Relaxed structures: CoNiO3

In CoNiO3, every O atom was replaced by S or Se. Each began in the structure of CoNiO3, and the atoms and the lattice relaxed within its symmetry.

CoNiO3 (R-3), spin-polarized, relaxed in r2SCAN (VASP):
{"group": "R-3", "cell": {"a": 4.807, "c": 13.113}, "sites": [["Co", "6c", 0, 0, 0.1547], ["Ni", "6c", 0, 0, 0.3524], ["O", "18f", 0.0102, 0.701, 0.7529]]}

CoNiO3 (R-3), spin-polarized, relaxed in optB88-vdW (VASP):
{"group": "R-3", "cell": {"a": 4.841, "c": 13.129}, "sites": [["Co", "6c", 0, 0, 0.1536], ["Ni", "6c", 0, 0, 0.3522], ["O", "18f", 0.0081, 0.7003, 0.7523]]}

CoNiS3 (R-3), relaxed in PBEsol (Quantum ESPRESSO):
{"group": "R-3", "cell": {"a": 5.672, "c": 14.926}, "sites": [["Co", "6c", 0, 0, 0.151], ["Ni", "6c", 0, 0, 0.3507], ["S", "18f", 0.0048, 0.3055, 0.7516]]}

CoNiS3 (R-3), relaxed in optB88-vdW (VASP):
{"group": "R-3", "cell": {"a": 5.766, "c": 15.262}, "sites": [["Co", "6c", 0, 0, 0.1518], ["Ni", "6c", 0, 0, 0.3499], ["S", "18f", 0.0048, 0.6977, 0.7516]]}

CoNiSe3 (R-3), relaxed in PBEsol (Quantum ESPRESSO):
{"group": "R-3", "cell": {"a": 6.031, "c": 15.546}, "sites": [["Co", "6c", 0, 0, 0.1514], ["Ni", "6c", 0, 0, 0.351], ["Se", "18f", 0.005, 0.3083, 0.7513]]}

CoNiSe3 (R-3), relaxed in optB88-vdW (VASP):
{"group": "R-3", "cell": {"a": 6.133, "c": 15.968}, "sites": [["Co", "6c", 0, 0, 0.152], ["Ni", "6c", 0, 0, 0.3503], ["Se", "18f", 0.005, 0.3095, 0.7514]]}
